Ga2AlB3Sb6 (P3m1)

This crystal was built from Ga2AlB3N6 (P3m1; itself made from BN by substitution) by replacing N by Sb.

Method
Structure relaxed by PBE+D3(BJ) in the program VASP.

Computing times, on virtual CPUs of a shared server
Method | k-points | One run
PBE+D3(BJ) (VASP) | 10×10×1 | 2.8 min on 1 CPU
r2SCAN+rVV10 (VASP) | 10×10×1 | 23 min on 4 CPUs
One run is the wall time to compute the 12-atom cell from scratch, at fixed geometry with those k-points, plus any analysis of its bands, orbitals and charges, which differs between methods.

An atom moved by 1.3 Å as the cell relaxed, so its bonds may not be those that it was built with. The cell's proportions changed by 37% as it relaxed. A machine-learned potential finds that this structure, once disturbed, distorts and gains at least 39 meV per atom. The density of states is a broadened average over interpolated bands, and can be 20% or more from the value at the Fermi level itself.

Structure
The crystal is trigonal, P3m1 (No. 156), with a = 3.728 Å, c = 20.492 Å. Its sites are B 1a (0, 0, 0.1994), 1a (0, 0, 0.1184), 1a (0, 0, 0.9085); Sb 1c (2/3, 1/3, 0.0750), 1b (1/3, 2/3, 0.2424), 1c (2/3, 1/3, 0.3620), 1b (1/3, 2/3, 0.5364), 1c (2/3, 1/3, 0.7247), 1b (1/3, 2/3, 0.9457); Al 1a (0, 0, 0.4489); Ga 1a (0, 0, 0.6303), 1a (0, 0, 0.8083).

Properties
Property | PBE+D3(BJ)
Formation energy (eV/atom) | 0.295
Volume per atom (Å³) | 20.55
Density of states within 0.4 eV of E_F (states/eV per atom) | 0.40

It has no band gap in PBE+D3(BJ).

Stability
In PBE+D3(BJ) it is unstable against its elements.